Relaxed structures: FeCo3Ge

Hydrostatic pressure was applied to FeCo3Ge. The atoms and the lattice relaxed at each pressure.

FeCo3Ge (Cmcm), spin-polarized, relaxed in r2SCAN+rVV10:
{"group": "Cmcm", "cell": {"a": 3.989, "b": 14.241, "c": 3.994}, "sites": [["Co", "4c", 0, 0.0503, 0.25], ["Co", "4c", 0, 0.2501, 0.25], ["Co", "4c", 0, 0.4499, 0.25], ["Fe", "4c", 0, 0.1481, 0.75], ["Ge", "4c", 0, 0.3491, 0.75]]}

FeCo3Ge (Cmcm), at 2 GPa, spin-polarized, relaxed in r2SCAN:
{"group": "Cmcm", "cell": {"a": 3.989, "b": 14.241, "c": 3.994}, "sites": [["Co", "4c", 0, 0.0503, 0.25], ["Co", "4c", 0, 0.2501, 0.25], ["Co", "4c", 0, 0.4499, 0.25], ["Fe", "4c", 0, 0.1481, 0.75], ["Ge", "4c", 0, 0.3492, 0.75]]}

FeCo3Ge (Cmcm), at 2 GPa, spin-polarized, relaxed in PBEsol:
{"group": "Cmcm", "cell": {"a": 3.943, "b": 14.077, "c": 3.951}, "sites": [["Co", "4c", 0, 0.053, 0.25], ["Co", "4c", 0, 0.2501, 0.25], ["Co", "4c", 0, 0.4468, 0.25], ["Fe", "4c", 0, 0.1456, 0.75], ["Ge", "4c", 0, 0.3489, 0.75]]}

FeCo3Ge (Cmcm), at 2 GPa, spin-polarized, relaxed in r2SCAN+rVV10:
{"group": "Cmcm", "cell": {"a": 3.975, "b": 14.2, "c": 3.979}, "sites": [["Co", "4c", 0, 0.0504, 0.25], ["Co", "4c", 0, 0.2501, 0.25], ["Co", "4c", 0, 0.4498, 0.25], ["Fe", "4c", 0, 0.148, 0.75], ["Ge", "4c", 0, 0.3492, 0.75]]}

FeCo3Ge (Cmcm), at 4 GPa, spin-polarized, relaxed in r2SCAN:
{"group": "Cmcm", "cell": {"a": 3.976, "b": 14.198, "c": 3.98}, "sites": [["Co", "4c", 0, 0.0504, 0.25], ["Co", "4c", 0, 0.2501, 0.25], ["Co", "4c", 0, 0.4498, 0.25], ["Fe", "4c", 0, 0.1481, 0.75], ["Ge", "4c", 0, 0.3492, 0.75]]}

FeCo3Ge (Cmcm), at 4 GPa, spin-polarized, relaxed in PBEsol:
{"group": "Cmcm", "cell": {"a": 3.933, "b": 14.031, "c": 3.941}, "sites": [["Co", "4c", 0, 0.053, 0.25], ["Co", "4c", 0, 0.2501, 0.25], ["Co", "4c", 0, 0.4467, 0.25], ["Fe", "4c", 0, 0.1456, 0.75], ["Ge", "4c", 0, 0.349, 0.75]]}

FeCo3Ge (Cmcm), at 4 GPa, spin-polarized, relaxed in r2SCAN+rVV10:
{"group": "Cmcm", "cell": {"a": 3.963, "b": 14.156, "c": 3.967}, "sites": [["Co", "4c", 0, 0.0505, 0.25], ["Co", "4c", 0, 0.2501, 0.25], ["Co", "4c", 0, 0.4497, 0.25], ["Fe", "4c", 0, 0.148, 0.75], ["Ge", "4c", 0, 0.3492, 0.75]]}

FeCo3Ge (Cmcm), at 6 GPa, spin-polarized, relaxed in r2SCAN:
{"group": "Cmcm", "cell": {"a": 3.963, "b": 14.155, "c": 3.967}, "sites": [["Co", "4c", 0, 0.0505, 0.25], ["Co", "4c", 0, 0.2501, 0.25], ["Co", "4c", 0, 0.4496, 0.25], ["Fe", "4c", 0, 0.148, 0.75], ["Ge", "4c", 0, 0.3492, 0.75]]}

FeCo3Ge (Cmcm), at 6 GPa, spin-polarized, relaxed in PBEsol:
{"group": "Cmcm", "cell": {"a": 3.923, "b": 13.988, "c": 3.93}, "sites": [["Co", "4c", 0, 0.053, 0.25], ["Co", "4c", 0, 0.25, 0.25], ["Co", "4c", 0, 0.4467, 0.25], ["Fe", "4c", 0, 0.1456, 0.75], ["Ge", "4c", 0, 0.349, 0.75]]}

FeCo3Ge (Cmcm), at 6 GPa, spin-polarized, relaxed in r2SCAN+rVV10:
{"group": "Cmcm", "cell": {"a": 3.951, "b": 14.11, "c": 3.955}, "sites": [["Co", "4c", 0, 0.0507, 0.25], ["Co", "4c", 0, 0.2501, 0.25], ["Co", "4c", 0, 0.4495, 0.25], ["Fe", "4c", 0, 0.1479, 0.75], ["Ge", "4c", 0, 0.3493, 0.75]]}
